Crystal record: In6Sb3PAs2 (P3m1)

In6Sb3PAs2 was modelled from In3P2As (P3m1; itself made from InP by substitution) by replacing 75% of the P by Sb in an ordered pattern. Its cell repeats the parent's along one axis only, so it is a superlattice, whose gap and energy can be far from those of a well-mixed alloy.

Method
The geometry is from PBE (VASP, 450 eV cutoff) under symmetry constraints. Values from the machine-learned potential PET-OMAD-S+D3(BJ) follow a separate relaxation.

Computing times, on virtual CPUs of a shared server
Method | k-points | One run
PBE (VASP) | 7×7×1 | 3.9 min on 1 CPU
PET-OMAD-S+D3(BJ) | n/a | under 1 s on 1 CPU
One run is the wall time to compute the 12-atom cell from scratch, at fixed geometry with those k-points, plus any analysis of its bands, orbitals and charges, which differs between methods.

The formation energy's elemental references include orthorhombic P.

Structure
The crystal is trigonal (P3m1). Its primitive cell in POSCAR format:
In6Sb3PAs2
1.0
4.5092 0 0
-2.2546 3.905 0
0 0 22.1171
Sb P As In
3 1 2 6
Direct
0.6667 0.3333 0.2167
0.6667 0.3333 0.7029
0.3333 0.6667 0.0395
0.3333 0.6667 0.538
0 0 0.3838
0 0 0.8702
0 0 0.991
0 0 0.5055
0.6667 0.3333 0.3469
0.6667 0.3333 0.8323
0.3333 0.6667 0.1685
0.3333 0.6667 0.6547

Properties
Formation energy (eV/atom): PBE gives −0.145, PET-OMAD-S+D3(BJ) gives −0.029
Volume per atom (Å³): PBE gives 32.45, PET-OMAD-S+D3(BJ) gives 29.79
Bulk modulus (GPa): PET-OMAD-S+D3(BJ) gives 53

It has no band gap in PBE.

Stability
At 0 K, PET-OMAD-S+D3(BJ) finds no imaginary vibration in a supercell of 48 atoms.